Relaxed structures: Ta2RuCo5

In Ta2RuCo5, one Ta atom in 8 was replaced by Zr, Nb or W. All runs used one cell of 32 atoms, in which the atoms and the lattice relaxed.

Ta2RuCo5 (Cmmm), relaxed in HISS:
{"group": "Cmmm", "cell": {"a": 7.25, "b": 7.286, "c": 3.612}, "sites": [["Co", "2d", 0, 0, 0.5], ["Co", "4f", 0.25, 0.25, 0.5], ["Co", "4i", 0, 0.2438, 0], ["Ru", "2c", 0, 0.5, 0.5], ["Ta", "4g", 0.2464, 0, 0]]}

Zr substituting for Ta in Ta2RuCo5 (Cmmm), 1 in 8, relaxed in r2SCAN:
{"group": "Fmm2", "cell": {"a": 7.321, "b": 14.663, "c": 14.656}, "sites": [["Co", "8b", 0.25, 0.25, 0.2498], ["Co", "8c", 0, 0.1239, 0.0003], ["Co", "8c", 0, 0.1256, 0.5024], ["Co", "8c", 0, 0.1274, 0.7498], ["Co", "8c", 0, 0.1278, 0.2482], ["Co", "8d", 0.2457, 0, 0.002], ["Co", "16e", 0.2453, 0.1269, 0.8744], ["Co", "16e", 0.2498, 0.1254, 0.125], ["Ru", "8b", 0.25, 0.25, 0.0001], ["Ru", "8d", 0.2454, 0, 0.7483], ["Ta", "4a", 0, 0, 0.1232], ["Ta", "4a", 0, 0, 0.6215], ["Ta", "4a", 0, 0, 0.8781], ["Ta", "8c", 0, 0.2489, 0.3718], ["Ta", "8c", 0, 0.25, 0.128], ["Zr", "4a", 0, 0, 0.3781]]}

Zr substituting for Ta in Ta2RuCo5 (Cmmm), 1 in 8, relaxed in PBEsol:
{"group": "Fmm2", "cell": {"a": 7.303, "b": 14.563, "c": 14.627}, "sites": [["Co", "8b", 0.25, 0.25, 0.2498], ["Co", "8c", 0, 0.1247, 0.0002], ["Co", "8c", 0, 0.1263, 0.5023], ["Co", "8c", 0, 0.1264, 0.7498], ["Co", "8c", 0, 0.1269, 0.2483], ["Co", "8d", 0.2458, 0, 0.0019], ["Co", "16e", 0.2454, 0.1268, 0.8744], ["Co", "16e", 0.2499, 0.1254, 0.125], ["Ru", "8b", 0.25, 0.25, 0.0001], ["Ru", "8d", 0.2458, 0, 0.7485], ["Ta", "4a", 0, 0, 0.1225], ["Ta", "4a", 0, 0, 0.621], ["Ta", "4a", 0, 0, 0.8786], ["Ta", "8c", 0, 0.2489, 0.3713], ["Ta", "8c", 0, 0.2499, 0.1286], ["Zr", "4a", 0, 0, 0.3787]]}

Zr substituting for Ta in Ta2RuCo5 (Cmmm), 1 in 8, relaxed in HSE06:
{"group": "Fmm2", "cell": {"a": 7.278, "b": 14.675, "c": 14.577}, "sites": [["Co", "8b", 0.25, 0.25, 0.2497], ["Co", "8c", 0, 0.1224, 0.0002], ["Co", "8c", 0, 0.1239, 0.5022], ["Co", "8c", 0, 0.1286, 0.7498], ["Co", "8c", 0, 0.1288, 0.2484], ["Co", "8d", 0.2461, 0, 0.0017], ["Co", "16e", 0.2459, 0.1265, 0.8746], ["Co", "16e", 0.2498, 0.1255, 0.125], ["Ru", "8b", 0.25, 0.25, 0.0001], ["Ru", "8d", 0.2456, 0, 0.7484], ["Ta", "4a", 0, 0, 0.1241], ["Ta", "4a", 0, 0, 0.6228], ["Ta", "4a", 0, 0, 0.877], ["Ta", "8c", 0, 0.2492, 0.373], ["Ta", "8c", 0, 0.25, 0.1268], ["Zr", "4a", 0, 0, 0.3772]]}

Zr substituting for Ta in Ta2RuCo5 (Cmmm), 1 in 8, relaxed in HISS:
{"group": "Fmm2", "cell": {"a": 7.252, "b": 14.596, "c": 14.531}, "sites": [["Co", "8b", 0.25, 0.25, 0.2497], ["Co", "8c", 0, 0.122, 0.0002], ["Co", "8c", 0, 0.1237, 0.5022], ["Co", "8c", 0, 0.1288, 0.7498], ["Co", "8c", 0, 0.1292, 0.2484], ["Co", "8d", 0.246, 0, 0.0017], ["Co", "16e", 0.2459, 0.1265, 0.8746], ["Co", "16e", 0.2499, 0.1255, 0.125], ["Ru", "8b", 0.25, 0.25, 0], ["Ru", "8d", 0.2455, 0, 0.7483], ["Ta", "4a", 0, 0, 0.1243], ["Ta", "4a", 0, 0, 0.6231], ["Ta", "4a", 0, 0, 0.8768], ["Ta", "8c", 0, 0.2493, 0.3732], ["Ta", "8c", 0, 0.25, 0.1266], ["Zr", "4a", 0, 0, 0.377]]}

Nb substituting for Ta in Ta2RuCo5 (Cmmm), 1 in 8, relaxed in r2SCAN:
{"group": "Fmm2", "cell": {"a": 7.299, "b": 14.644, "c": 14.606}, "sites": [["Co", "8b", 0.25, 0.25, 0.25], ["Co", "8c", 0, 0.1233, 0.0001], ["Co", "8c", 0, 0.1233, 0.5], ["Co", "8c", 0, 0.1267, 0.75], ["Co", "8c", 0, 0.1268, 0.2498], ["Co", "8d", 0.25, 0, 0.5001], ["Co", "16e", 0.2499, 0.1251, 0.875], ["Co", "16e", 0.25, 0.125, 0.625], ["Nb", "4a", 0, 0, 0.3778], ["Ru", "8b", 0.25, 0.25, 0], ["Ru", "8d", 0.2499, 0, 0.2501], ["Ta", "4a", 0, 0, 0.1222], ["Ta", "4a", 0, 0, 0.622], ["Ta", "4a", 0, 0, 0.878], ["Ta", "8c", 0, 0.2499, 0.372], ["Ta", "8c", 0, 0.25, 0.6279]]}

Nb substituting for Ta in Ta2RuCo5 (Cmmm), 1 in 8, relaxed in PBEsol:
{"group": "Fmm2", "cell": {"a": 7.281, "b": 14.549, "c": 14.579}, "sites": [["Co", "8b", 0.25, 0.25, 0.25], ["Co", "8c", 0, 0.1241, 0.0001], ["Co", "8c", 0, 0.1241, 0.5], ["Co", "8c", 0, 0.1258, 0.75], ["Co", "8c", 0, 0.1259, 0.2501], ["Co", "8d", 0.2499, 0, 0], ["Co", "16e", 0.25, 0.125, 0.125], ["Co", "16e", 0.25, 0.125, 0.8749], ["Nb", "4a", 0, 0, 0.1217], ["Ru", "8b", 0.25, 0.25, 0.5], ["Ru", "8d", 0.2499, 0, 0.2499], ["Ta", "4a", 0, 0, 0.3784], ["Ta", "4a", 0, 0, 0.6215], ["Ta", "4a", 0, 0, 0.8786], ["Ta", "8c", 0, 0.2499, 0.1285], ["Ta", "8c", 0, 0.25, 0.8715]]}

Nb substituting for Ta in Ta2RuCo5 (Cmmm), 1 in 8, relaxed in HSE06:
{"group": "Fmm2", "cell": {"a": 7.251, "b": 14.648, "c": 14.543}, "sites": [["Co", "8b", 0.25, 0.25, 0.25], ["Co", "8c", 0, 0.1222, 0.4999], ["Co", "8c", 0, 0.1222, 0], ["Co", "8c", 0, 0.1277, 0.75], ["Co", "8c", 0, 0.1279, 0.2499], ["Co", "8d", 0.2498, 0, 0.5], ["Co", "16e", 0.2499, 0.125, 0.375], ["Co", "16e", 0.25, 0.1249, 0.625], ["Nb", "4a", 0, 0, 0.3767], ["Ru", "8b", 0.25, 0.25, 0], ["Ru", "8d", 0.2495, 0, 0.2502], ["Ta", "4a", 0, 0, 0.123], ["Ta", "4a", 0, 0, 0.623], ["Ta", "4a", 0, 0, 0.8771], ["Ta", "8c", 0, 0.2499, 0.627], ["Ta", "8c", 0, 0.25, 0.373]]}

Nb substituting for Ta in Ta2RuCo5 (Cmmm), 1 in 8, relaxed in HISS:
{"group": "Fmm2", "cell": {"a": 7.223, "b": 14.572, "c": 14.496}, "sites": [["Co", "8b", 0.25, 0.25, 0.25], ["Co", "8c", 0, 0.1219, 0.4999], ["Co", "8c", 0, 0.1219, 0], ["Co", "8c", 0, 0.128, 0.75], ["Co", "8c", 0, 0.1283, 0.2498], ["Co", "8d", 0.2499, 0, 0.5], ["Co", "16e", 0.25, 0.1249, 0.6251], ["Co", "16e", 0.25, 0.1251, 0.875], ["Nb", "4a", 0, 0, 0.3764], ["Ru", "8b", 0.25, 0.25, 0.0001], ["Ru", "8d", 0.2496, 0, 0.2502], ["Ta", "4a", 0, 0, 0.1233], ["Ta", "4a", 0, 0, 0.6232], ["Ta", "4a", 0, 0, 0.8769], ["Ta", "8c", 0, 0.2499, 0.6267], ["Ta", "8c", 0, 0.25, 0.3732]]}

W substituting for Ta in Ta2RuCo5 (Cmmm), 1 in 8, relaxed in r2SCAN:
{"group": "Fmm2", "cell": {"a": 7.283, "b": 14.636, "c": 14.579}, "sites": [["Co", "8b", 0.25, 0.25, 0.2501], ["Co", "8c", 0, 0.1218, 0.9983], ["Co", "8c", 0, 0.1228, 0.4999], ["Co", "8c", 0, 0.1262, 0.2502], ["Co", "8c", 0, 0.1262, 0.7511], ["Co", "8d", 0.2472, 0, 0.9988], ["Co", "16e", 0.2467, 0.1238, 0.8753], ["Co", "16e", 0.2498, 0.1246, 0.1251], ["Ru", "8b", 0.25, 0.25, 0.4999], ["Ru", "8d", 0.2468, 0, 0.7512], ["Ta", "4a", 0, 0, 0.1223], ["Ta", "4a", 0, 0, 0.3779], ["Ta", "4a", 0, 0, 0.6214], ["Ta", "8c", 0, 0.2491, 0.3721], ["Ta", "8c", 0, 0.25, 0.128], ["W", "4a", 0, 0, 0.8778]]}

W substituting for Ta in Ta2RuCo5 (Cmmm), 1 in 8, relaxed in PBEsol:
{"group": "Fmm2", "cell": {"a": 7.267, "b": 14.544, "c": 14.554}, "sites": [["Co", "8b", 0.25, 0.25, 0.2499], ["Co", "8c", 0, 0.1226, 0.0017], ["Co", "8c", 0, 0.1237, 0.5001], ["Co", "8c", 0, 0.1253, 0.2489], ["Co", "8c", 0, 0.1254, 0.7499], ["Co", "8d", 0.2471, 0, 0.0012], ["Co", "16e", 0.2467, 0.1237, 0.1246], ["Co", "16e", 0.2499, 0.1247, 0.8749], ["Ru", "8b", 0.25, 0.25, 0.0001], ["Ru", "8d", 0.2471, 0, 0.2489], ["Ta", "4a", 0, 0, 0.3791], ["Ta", "4a", 0, 0, 0.6215], ["Ta", "4a", 0, 0, 0.8783], ["Ta", "8c", 0, 0.2491, 0.6284], ["Ta", "8c", 0, 0.2499, 0.8715], ["W", "4a", 0, 0, 0.1218]]}

W substituting for Ta in Ta2RuCo5 (Cmmm), 1 in 8, relaxed in HSE06:
{"group": "Fmm2", "cell": {"a": 7.241, "b": 14.622, "c": 14.526}, "sites": [["Co", "8b", 0.25, 0.25, 0.2502], ["Co", "8c", 0, 0.121, 0.4984], ["Co", "8c", 0, 0.122, 0.9999], ["Co", "8c", 0, 0.1269, 0.7502], ["Co", "8c", 0, 0.1274, 0.2509], ["Co", "8d", 0.2475, 0, 0.499], ["Co", "16e", 0.2471, 0.124, 0.3753], ["Co", "16e", 0.2498, 0.1246, 0.6251], ["Ru", "8b", 0.25, 0.25, 0.4999], ["Ru", "8d", 0.2464, 0, 0.2515], ["Ta", "4a", 0, 0, 0.1222], ["Ta", "4a", 0, 0, 0.6229], ["Ta", "4a", 0, 0, 0.8771], ["Ta", "8c", 0, 0.2492, 0.873], ["Ta", "8c", 0, 0.2499, 0.6271], ["W", "4a", 0, 0, 0.3766]]}

W substituting for Ta in Ta2RuCo5 (Cmmm), 1 in 8, relaxed in HISS:
{"group": "Fmm2", "cell": {"a": 7.212, "b": 14.54, "c": 14.483}, "sites": [["Co", "8b", 0.25, 0.25, 0.2498], ["Co", "8c", 0, 0.1207, 0.0016], ["Co", "8c", 0, 0.1218, 0.5001], ["Co", "8c", 0, 0.1272, 0.7498], ["Co", "8c", 0, 0.1276, 0.2491], ["Co", "8d", 0.2476, 0, 0.001], ["Co", "16e", 0.2471, 0.124, 0.1247], ["Co", "16e", 0.2499, 0.1246, 0.8749], ["Ru", "8b", 0.25, 0.25, 0.0001], ["Ru", "8d", 0.2463, 0, 0.2485], ["Ta", "4a", 0, 0, 0.3776], ["Ta", "4a", 0, 0, 0.6231], ["Ta", "4a", 0, 0, 0.8769], ["Ta", "8c", 0, 0.2492, 0.6268], ["Ta", "8c", 0, 0.2499, 0.8731], ["W", "4a", 0, 0, 0.1237]]}
